Computed properties of In2B3N2Sb3 (Imm2)

This crystal was built from In2Ga3As2Sb3 (Imm2; itself made from GaSb by substitution) by replacing Ga by B, then replacing As by N.

The geometry is from r2SCAN (our DFT code, 500 eV cutoff) under symmetry constraints. Values from the hybrid HSE06 (our DFT code) and PBEsol (our DFT code) follow a separate relaxation.

Computing times, on virtual CPUs of a shared AMD EPYC server
Method | k-points | One run
r2SCAN (our DFT code) | 9×9×9 | 3.4 min on 1 CPU
r2SCAN (VASP) | 9×9×9 | not given
PBEsol (our DFT code) | 9×9×9 | 1.9 min on 1 CPU
r2SCAN+SOC (our DFT code) | 9×9×9 | 6.6 min on 8 CPUs
HSE06 (our DFT code) | 9×9×9 | 2 min on 16 CPUs
One run is the wall time to compute the 10-atom cell from scratch, at fixed geometry with those k-points, plus any analysis of its bands, orbitals and charges, which differs between methods.

An atom moved by 1.3 Å as the cell relaxed, so its bonds may not be those that it was built with. The cell's proportions changed by 37% as it relaxed. A machine-learned potential finds that this structure, once disturbed, distorts and gains at least 298 meV per atom. HSE06 tends to make a metal's bands too wide and its moments too large, so a GGA is often nearer to measurement. The density of states is a broadened average over interpolated bands, and can be 20% or more from the value at the Fermi level itself.

Method | Formation energy (eV/atom) | Volume per atom (Å³) | Density of states at E_F (states/eV per atom)
r2SCAN | 0.470 | 17.97 | 0.27
HSE06 | 0.539 | 17.76 | 0.21
PBEsol | 0.460 | 17.29 | 0.31

It has no band gap in r2SCAN. It has none in HSE06 either. With 12×12×12 k-points in place of 9×9×9, r2SCAN gives a density of states at E_F of 0.22 states/eV per atom. The machine-learned potential SevenNet-l3i5 has no result, as it relaxes the parent to another structure.

In r2SCAN it is unstable against its elements.

data_In2B3N2Sb3
_symmetry_space_group_name_H-M 'Imm2'
_symmetry_Int_Tables_number 44
_cell_length_a 3.261
_cell_length_b 3.303
_cell_length_c 33.363
_cell_angle_alpha 90
_cell_angle_beta 90
_cell_angle_gamma 90
loop_
_atom_site_label
_atom_site_fract_x
_atom_site_fract_y
_atom_site_fract_z
B1 0 0 0.9536
B2 0 0 0.8245
B3 0 0 0.238
N1 0 0.5 0.4303
N2 0.5 0 0.3467
In1 0 0 0.3893
In2 0 0 0.5948
Sb1 0 0.5 0.279
Sb2 0.5 0 0.1929
Sb3 0 0.5 0.0009